Computed properties of BVCSi (R3m)

BVCSi was derived from BVCGe (R3m; itself made from SiC by substitution) by replacing Ge by Si.

How was it computed?
We optimised the atoms and lattice with plane-wave PBE+D3(BJ) in VASP, keeping the symmetry.

Computing times, on virtual CPUs of a shared server
Method | k-points | One run
PBE+D3(BJ) (VASP) | 16×16×16 | 1.7 min on 1 CPU
r2SCAN+rVV10 (VASP) | 16×16×16 | 3.5 min on 2 CPUs
One run is the wall time to compute the 4-atom cell from scratch, at fixed geometry with those k-points, plus any analysis of its bands, orbitals and charges, which differs between methods.

The cell's proportions changed by 27% as it relaxed. A machine-learned potential finds that this structure, once disturbed, distorts and gains at least 127 meV per atom. The density of states is a broadened average over interpolated bands, and can be 20% or more from the value at the Fermi level itself. The formation energy's elemental references include diamond-cubic C. The Fermi velocity is from interpolated bands, which at times puts it 10 to 20% too low.

Where are the atoms?
data_BVCSi
_symmetry_space_group_name_H-M 'R3m'
_symmetry_Int_Tables_number 160
_cell_length_a 2.728
_cell_length_b 2.728
_cell_length_c 16.838
_cell_angle_alpha 90
_cell_angle_beta 90
_cell_angle_gamma 120
loop_
_atom_site_label
_atom_site_fract_x
_atom_site_fract_y
_atom_site_fract_z
B1 0 0 0.1586
C1 0 0 0.4653
V1 0 0 0.5889
Si1 0 0 0.0372

What does the calculation predict?
Method | Formation energy (eV/atom) | Volume per atom (Å³) | Density of states at E_F (states/eV per atom) | Mean Fermi velocity (10⁵ m/s)
PBE+D3(BJ) | −0.076 | 9.04 | 0.43 | 3.5

It has no band gap in PBE+D3(BJ), and the states at the Fermi level are mainly V d.